Relaxed structures: FePd2Ni6

Films of FePd2Ni6 were cut with (001) or (100) faces. Each has the bulk's composition, and bare surfaces. Indices refer to the conventional cell of the ordered crystal (C2/m). The in-plane lattice was held at the bulk's, and all atoms relaxed.

The (001) surface of FePd2Ni6 (C2/m), 10.8 Å film, spin-polarized, relaxed in r2SCAN:
18
Lattice="5.722 0.0141 0 -1.125 3.3931 0 0 0 21.9823" pbc="T T F"
Pd 3.442 1.141 6.398
Ni 0.086 0.028 6.648
Ni 1.076 2.24 6.646
Fe 2.872 2.835 8.208
Ni 1.7 0.564 8.289
Ni -0.558 1.698 8.283
Ni 1.087 2.243 10.008
Ni 0.037 0.012 10.052
Pd 3.455 1.146 10.063
Pd 1.691 0.561 11.919
Ni 5.109 1.694 11.93
Ni 2.934 2.856 11.974
Ni 3.446 1.143 13.693
Ni 4.579 3.401 13.699
Fe 1.149 2.264 13.775
Ni 5.06 1.678 15.334
Ni 2.945 2.859 15.337
Pd 1.704 0.565 15.585

The (001) surface of FePd2Ni6 (C2/m), 10.8 Å film, spin-polarized, relaxed in PBEsol:
18
Lattice="5.6624 0 0 -1.1216 3.3829 0 0 0 21.9823" pbc="T T F"
Pd 3.4 1.127 6.427
Ni 0.072 0.024 6.67
Ni 1.067 2.231 6.664
Fe 2.835 2.817 8.228
Ni 1.691 0.561 8.301
Ni -0.557 1.693 8.296
Ni 1.081 2.236 10.018
Ni 0.031 0.01 10.051
Pd 3.419 1.134 10.071
Pd 1.669 0.553 11.911
Ni 5.057 1.677 11.931
Ni 2.886 2.834 11.964
Ni 3.397 1.126 13.681
Ni 4.523 3.377 13.686
Fe 1.132 2.253 13.754
Ni 5.016 1.663 15.312
Ni 2.899 2.839 15.318
Pd 1.688 0.56 15.555

The (100) surface of FePd2Ni6 (C2/m), 10.2 Å film, spin-polarized, relaxed in r2SCAN:
18
Lattice="3.5747 0 0 0 5.7379 0 0 0 22.6869" pbc="T T F"
Ni 1.787 3.165 6.54
Ni 0 4.638 7.146
Ni 1.787 0.504 7.617
Pd 0 2.279 8.046
Fe 1.787 4.023 8.785
Pd 0 0.026 9.399
Ni 1.787 1.817 9.988
Ni 0 3.441 10.502
Ni 1.787 5.112 11.082
Ni 0 1.251 11.605
Ni 1.787 2.922 12.185
Ni 0 4.547 12.699
Pd 1.787 0.599 13.288
Fe 0 2.34 13.902
Pd 1.787 4.084 14.641
Ni 0 0.122 15.07
Ni 1.787 1.725 15.541
Ni 0 3.198 16.147

The (100) surface of FePd2Ni6 (C2/m), 10.2 Å film, spin-polarized, relaxed in PBEsol:
18
Lattice="3.564 0 0 0 5.7014 0 0 0 22.6869" pbc="T T F"
Ni 1.782 3.128 6.612
Ni 0 4.613 7.192
Ni 1.782 0.508 7.658
Pd 0 2.265 8.093
Fe 1.782 4 8.806
Pd 0 0.017 9.421
Ni 1.782 1.801 9.986
Ni 0 3.42 10.506
Ni 1.782 5.081 11.081
Ni 0 1.242 11.606
Ni 1.782 2.903 12.181
Ni 0 4.521 12.701
Pd 1.782 0.604 13.266
Fe 0 2.323 13.881
Pd 1.782 4.058 14.594
Ni 0 0.114 15.029
Ni 1.782 1.71 15.495
Ni 0 3.195 16.075
